Relaxed structures: AuAg6Zn2

The outermost plane of Ag on both faces of a (110) film of AuAg6Zn2 was replaced by Cu, Pd or In. The film has 36 atoms in its cell. They relaxed, at the in-plane lattice that an earlier step gave it.

A (110) film of AuAg6Zn2, about 11 Å thick (on the ordered crystal's own axes), relaxed in PBEsol:
36
Lattice="5.3317 -0.0007 0 -2.2456 9.5027 0 0 0 23.5501" pbc="T T F"
Ag 1.743 1.294 6.747
Ag 2.646 4.04 6.732
Zn 3.461 7.865 6.762
Au 4.474 0.493 7.383
Ag 0.002 3.482 7.445
Ag 1.335 6.408 7.499
Ag -1.267 5.869 8.334
Ag -0.079 8.669 8.457
Zn 3.238 2.357 8.614
Zn 2.645 8.026 9.285
Ag 1.813 4.431 9.438
Ag 0.8 1.604 9.478
Ag -0.758 3.879 10.336
Au 3.686 0.529 10.43
Ag 0.503 6.723 10.39
Ag 3.202 6.167 11.201
Ag -1.115 8.93 11.243
Zn 2.413 2.675 11.315
Zn 1.825 8.184 12.235
Ag 0.021 1.929 12.307
Ag 1.036 4.692 12.349
Au 2.798 0.826 13.12
Ag 3.735 4.135 13.16
Ag -0.336 6.98 13.214
Ag 2.425 6.428 14.112
Ag -1.894 9.255 14.072
Zn 1.593 2.833 14.265
Zn 1 8.502 14.936
Ag 4.317 2.19 15.093
Ag 0.174 4.99 15.216
Ag 2.903 4.45 16.051
Ag -1.095 7.378 16.106
Au 2.01 0.863 16.167
Ag 4.741 0.062 16.803
Zn 0.777 2.993 16.788
Ag 1.592 6.819 16.819

A (110) film of AuAg6Zn2, about 11 Å thick (on the ordered crystal's own axes), with Cu for the outermost Ag, relaxed in PBEsol:
36
Lattice="5.3317 -0.0007 0 -2.2456 9.5027 0 0 0 23.0883" pbc="T T F"
Au 4.398 1.55 6.567
Cu 1.717 1.604 6.657
Cu 3.114 3.855 6.904
Ag 0.468 3.908 6.974
Zn -2.032 8.785 6.968
Ag 1.691 6.491 7.098
Ag -1.009 6.203 7.647
Ag 0.494 8.911 7.743
Zn 3.096 2.143 8.654
Ag 0.678 1.189 9.105
Ag 2.045 4.722 9.155
Zn 2.877 7.738 9.307
Ag -0.61 3.972 9.643
Ag 0.372 6.946 9.92
Au 3.638 0.233 10.275
Zn 2.53 2.937 11.014
Ag 3.399 5.971 11.258
Ag -1.137 8.849 11.348
Ag 0.044 2.01 11.74
Ag 0.839 4.888 11.831
Zn 1.708 7.921 12.074
Au 2.846 1.123 12.813
Ag 3.866 3.913 13.168
Ag -0.484 6.887 13.445
Zn 1.361 3.121 13.782
Ag 2.193 6.137 13.934
Ag 0.474 0.168 13.983
Zn 1.142 8.715 14.434
Ag 3.744 1.948 15.345
Ag -0.085 4.656 15.442
Ag 2.547 4.368 15.99
Zn 0.939 2.074 16.12
Ag -1.562 6.952 16.114
Cu 1.124 7.004 16.185
Cu 2.521 9.255 16.431
Au -0.16 9.308 16.522

A (110) film of AuAg6Zn2, about 11 Å thick (on the ordered crystal's own axes), with Pd for the outermost Ag, relaxed in PBEsol:
36
Lattice="5.3317 -0.0007 0 -2.2456 9.5027 0 0 0 23.0883" pbc="T T F"
Au 4.26 1.433 6.363
Pd 1.591 1.461 6.5
Pd 2.966 3.914 6.756
Zn -2.035 8.786 6.89
Ag 0.288 3.804 7.097
Ag 1.687 6.412 7.184
Ag 0.45 8.804 7.816
Ag -1.017 6.164 7.89
Zn 3.1 2.167 8.483
Ag 0.633 1.415 9.093
Ag 1.934 4.594 9.223
Zn 2.799 7.876 9.226
Ag -0.728 3.934 9.858
Ag 0.485 6.891 10.127
Au 3.637 0.367 10.221
Zn 2.414 2.679 10.955
Ag 3.292 6.119 11.151
Ag -1.112 8.921 11.205
Ag 0.018 1.939 11.883
Ag 0.946 4.74 11.938
Zn 1.824 8.18 12.133
Au 2.847 0.989 12.867
Ag 3.753 3.967 12.962
Ag -0.366 6.925 13.23
Zn 1.439 2.983 13.862
Ag 2.304 6.265 13.866
Ag -1.727 9.445 13.995
Zn 1.138 8.691 14.605
Ag -0.076 4.696 15.198
Ag 3.789 2.055 15.273
Ag 2.551 4.447 15.905
Ag -1.382 7.056 15.991
Zn 0.942 2.074 16.199
Pd 1.272 6.945 16.333
Pd 2.647 9.397 16.588
Au -0.022 9.426 16.726

A (110) film of AuAg6Zn2, about 11 Å thick (on the ordered crystal's own axes), with In for the outermost Ag, relaxed in PBEsol:
36
Lattice="5.3317 -0.0007 0 -2.2456 9.5027 0 0 0 23.0883" pbc="T T F"
Au 3.821 1.754 5.942
In 1.178 1.231 6.204
In 2.687 4.282 6.26
Zn 2.156 8.949 6.831
Ag 0.038 3.779 7.214
Ag 1.332 6.495 7.353
Ag -1.298 6.043 8.116
Ag -0.238 8.745 8.156
Zn 3.286 2.244 8.426
Ag 0.739 1.627 9.132
Zn 2.692 8.012 9.112
Ag 1.879 4.42 9.203
Ag -0.744 3.934 10.051
Au 3.675 0.456 10.175
Ag 0.501 6.761 10.173
Zn 2.432 2.65 11.046
Ag 3.197 6.182 11.012
Ag -1.11 8.949 11.079
Ag 0.016 1.91 12.009
Zn 1.806 8.209 12.042
Ag 1.041 4.677 12.076
Au 2.808 0.899 12.913
Ag 3.738 4.097 12.915
Ag -0.35 6.925 13.037
Ag 2.359 6.438 13.885
Zn 1.546 2.847 13.976
Ag -1.833 9.232 13.956
Zn 0.952 8.614 14.662
Ag 4.476 2.114 14.932
Ag 0.204 4.816 14.972
Ag 2.906 4.363 15.735
Ag -1.132 7.081 15.874
Zn 2.082 1.91 16.257
In 1.551 6.576 16.828
In -0.026 0.125 16.884
Au 0.417 9.104 17.146
